Relaxed structures: Ag2O3

In Ag2O3, every Ag atom was replaced by Cu or Au. Each began in the structure of Ag2O3, and the atoms and the lattice relaxed within its symmetry.

Ag2O3 (Fdd2), relaxed in LDA (Quantum ESPRESSO):
{"group": "Fdd2", "cell": {"a": 10.388, "b": 12.813, "c": 3.562}, "sites": [["Ag", "16b", 0.1179, 0.203, 0.9988], ["O", "8a", 0, 0, 0.0976], ["O", "16b", 0.0177, 0.3322, 0.1128]]}

Ag2O3 (Fdd2), relaxed in WC (SIESTA):
{"group": "Fdd2", "cell": {"a": 10.582, "b": 12.946, "c": 3.594}, "sites": [["Ag", "16b", 0.1179, 0.2977, 0.4977], ["O", "8a", 0, 0, 0.8928], ["O", "16b", 0.0153, 0.1673, 0.3955]]}

Cu2O3 (Fdd2), relaxed in LDA (Quantum ESPRESSO):
{"group": "Fdd2", "cell": {"a": 9.485, "b": 11.907, "c": 3.281}, "sites": [["Cu", "16b", 0.1169, 0.2025, 0.9998], ["O", "8a", 0, 0, 0.0936], ["O", "16b", 0.0191, 0.3319, 0.1138]]}

Cu2O3 (Fdd2), relaxed in WC (SIESTA):
{"group": "Fdd2", "cell": {"a": 9.641, "b": 12.132, "c": 3.264}, "sites": [["Cu", "16b", 0.117, 0.2016, 0.0032], ["O", "8a", 0, 0, 0.1072], ["O", "16b", 0.0178, 0.3322, 0.1036]]}

Au2O3 (Fdd2), relaxed in LDA (Quantum ESPRESSO):
{"group": "Fdd2", "cell": {"a": 10.432, "b": 12.759, "c": 3.797}, "sites": [["Au", "16b", 0.1171, 0.296, 0.5029], ["O", "8a", 0, 0, 0.9272], ["O", "16b", 0.0181, 0.1679, 0.3731]]}

Au2O3 (Fdd2), relaxed in WC (SIESTA):
{"group": "Fdd2", "cell": {"a": 10.585, "b": 12.825, "c": 3.824}, "sites": [["Au", "16b", 0.1172, 0.2965, 0.4998], ["O", "8a", 0, 0, 0.9177], ["O", "16b", 0.0153, 0.1672, 0.3809]]}

Cu2O3 (Fdd2), held on the lattice of Ag2O3, relaxed in LDA (Quantum ESPRESSO):
{"group": "Fdd2", "cell": {"a": 10.388, "b": 12.813, "c": 3.562}, "sites": [["Cu", "16b", 0.1128, 0.2966, 0.504], ["O", "8a", 0, 0, 0.991], ["O", "16b", 0.0297, 0.1719, 0.3401]]}

Cu2O3 (Fdd2), held on the lattice of Ag2O3, relaxed in WC (SIESTA):
{"group": "Fdd2", "cell": {"a": 10.583, "b": 12.947, "c": 3.593}, "sites": [["Cu", "16b", 0.1128, 0.2976, 0.5001], ["O", "8a", 0, 0, 0.9807], ["O", "16b", 0.0274, 0.1714, 0.3492]]}
